Computed properties of MgPb2SSe2 (Cmc21)

MgPb2SSe2 was built from MgCd2SSe2 (Cmc21) by replacing Cd by Pb.

Method
PBEsol: plane-wave DFT (our DFT code), gave the structure
HSE06: hybrid DFT (VASP), at the PBEsol geometry
PET-OMat-S: machine-learned potential, relaxed for itself

Computing times, on virtual CPUs of a shared Intel Xeon server
Method | k-points | One run
PBEsol (our DFT code) | 4×4×4 | 97 s on 1 CPU
TM (VASP) | 4×4×4 | not given
r2SCAN (VASP) | 4×4×4 | not given
r2SCANh (VASP) | 2×2×2 | not given
HSE06 (VASP) | 2×2×2 | not given
PET-OMat-S | n/a | under 1 s on 1 CPU
One run is the wall time to compute the 12-atom cell from scratch, at fixed geometry with those k-points, plus any analysis of its bands, orbitals and charges, which differs between methods.

The cell's proportions changed by 62% as it relaxed. Spin-orbit coupling is left out of the properties listed below, though the crystal holds Pb. The formation energy's elemental references include the S8 molecule.

Structure
The crystal is orthorhombic (Cmc21). Its primitive cell in fractional coordinates:
a, b, c = 9.082, 9.082, 6.08 Å; α, β, γ = 90°, 90°, 39.16°
Mg 0.1787 0.8213 0.0149
Mg 0.8213 0.1787 0.5149
S 0.2203 0.7797 0.6068
S 0.7797 0.2203 0.1068
Se 0.4039 0.8967 0.0853
Se 0.5961 0.1033 0.5853
Se 0.1033 0.5961 0.0853
Se 0.8967 0.4039 0.5853
Pb 0.4171 0.9053 0.576
Pb 0.5829 0.0947 0.076
Pb 0.0947 0.5829 0.576
Pb 0.9053 0.4171 0.076

Properties
Property | Method and value
Band gap (eV) | PBEsol gives 0.93, HSE06 gives 1.56
Formation energy (eV/atom) | PBEsol gives −0.753, PET-OMat-S gives −0.768
Volume per atom (Å³) | PBEsol gives 26.39, PET-OMat-S gives 28.30
Bulk modulus (GPa) | PET-OMat-S gives 25
Harmonic-mean electron mass (m_e) | PBEsol gives 0.179

In PBEsol the gap is indirect; the valence edge is mainly Se p and Pb s; the conduction edge is mainly Pb p.

Stability
At 0 K, PET-OMat-S finds no imaginary vibration in a supercell of 24 atoms.